Computed properties of CaSrF2I2 (R-3m)

CaSrF2I2 was built from BaSrF2Cl2 (R-3m; itself made from SrF2 by substitution) by replacing Cl by I, then replacing Ba by Ca.

VASP relaxed the cell in PBEsol, with PBE PAW potentials (F, Ca_sv, Sr_sv, I), a 520 eV cutoff, Gaussian smearing of 0.02 eV. A copy was also relaxed with the machine-learned potential PET-MAD-S 1.6+D3(BJ).

Computing times, on virtual CPUs of a shared server
Method | k-points | One run
PBEsol (VASP) | 7×7×7 | 3.5 min on 1 CPU
PET-MAD-S 1.6+D3(BJ) | n/a | under 1 s on 1 CPU
One run is the wall time to compute the 6-atom cell from scratch, at fixed geometry with those k-points, plus any analysis of its bands, orbitals and charges, which differs between methods.

Spin-orbit coupling is left out of the properties listed below, though the crystal holds I. The formation energy's elemental references include the I2 molecule.

Property | PBEsol | PET-MAD-S 1.6+D3(BJ)
Band gap (eV) | 2.89 | n/a
Formation energy (eV/atom) | −2.746 | −3.046
Volume per atom (Å³) | 27.86 | 27.44
Bulk modulus (GPa) | n/a | 23
Harmonic-mean electron mass (m_e) | 0.766 | n/a
Harmonic-mean hole mass (m_e) | 0.62 | n/a

In PBEsol the gap is indirect; the valence edge is mainly I p; the conduction edge is mainly Ca d.

At 0 K, PET-MAD-S 1.6+D3(BJ) finds no imaginary vibration in a supercell of 24 atoms.

data_CaSrF2I2
_symmetry_space_group_name_H-M 'R-3m'
_symmetry_Int_Tables_number 166
_cell_length_a 4.094
_cell_length_b 4.094
_cell_length_c 34.548
_cell_angle_alpha 90
_cell_angle_beta 90
_cell_angle_gamma 120
loop_
_atom_site_label
_atom_site_fract_x
_atom_site_fract_y
_atom_site_fract_z
F1 0 0 0.1427
I1 0 0 0.3887
Sr1 0 0 0.5
Ca1 0 0 0

Sr has 6 F at 2.50 Å; Ca has 6 I at 3.04 Å.